Relaxed structures: In3GaN4

In In3GaN4, every In atom was replaced by Al or As. Each began in the structure of In3GaN4, and the atoms and the lattice relaxed within its symmetry.

In3GaN4 (P-4m2), relaxed in r2SCAN (VASP):
{"group": "P-4m2", "cell": {"a": 3.439, "c": 9.815}, "sites": [["Ga", "1b", 0.5, 0.5, 0], ["In", "1c", 0.5, 0.5, 0.5], ["In", "2e", 0, 0, 0.236], ["N", "2g", 0, 0.5, 0.1035], ["N", "2g", 0, 0.5, 0.632]]}

In3GaN4 (P-4m2), relaxed in LAK (VASP):
{"group": "P-4m2", "cell": {"a": 3.48, "c": 9.918}, "sites": [["Ga", "1b", 0.5, 0.5, 0], ["In", "1c", 0.5, 0.5, 0.5], ["In", "2e", 0, 0, 0.2359], ["N", "2g", 0, 0.5, 0.1037], ["N", "2g", 0, 0.5, 0.6321]]}

Al3GaN4 (P-4m2), relaxed in LAK (VASP):
{"group": "P-4m2", "cell": {"a": 3.128, "c": 8.826}, "sites": [["Al", "1c", 0.5, 0.5, 0.5], ["Al", "2e", 0, 0, 0.255], ["Ga", "1b", 0.5, 0.5, 0], ["N", "2g", 0, 0.5, 0.1338], ["N", "2g", 0, 0.5, 0.6226]]}

As3GaN4 (P-4m2), unstable to distortion according to a learned potential, relaxed in PBEsol (VASP):
{"group": "P-4m2", "cell": {"a": 3.265, "c": 10.228}, "sites": [["As", "1c", 0.5, 0.5, 0.5], ["As", "2e", 0, 0, 0.2265], ["Ga", "1b", 0.5, 0.5, 0], ["N", "2g", 0, 0.5, 0.1073], ["N", "2g", 0, 0.5, 0.6859]]}

As3GaN4 (P-4m2), unstable to distortion according to a learned potential, relaxed in LAK (VASP):
{"group": "P-4m2", "cell": {"a": 3.275, "c": 10.897}, "sites": [["As", "1c", 0.5, 0.5, 0.5], ["As", "2e", 0, 0, 0.2178], ["Ga", "1b", 0.5, 0.5, 0], ["N", "2g", 0, 0.5, 0.1023], ["N", "2g", 0, 0.5, 0.7056]]}
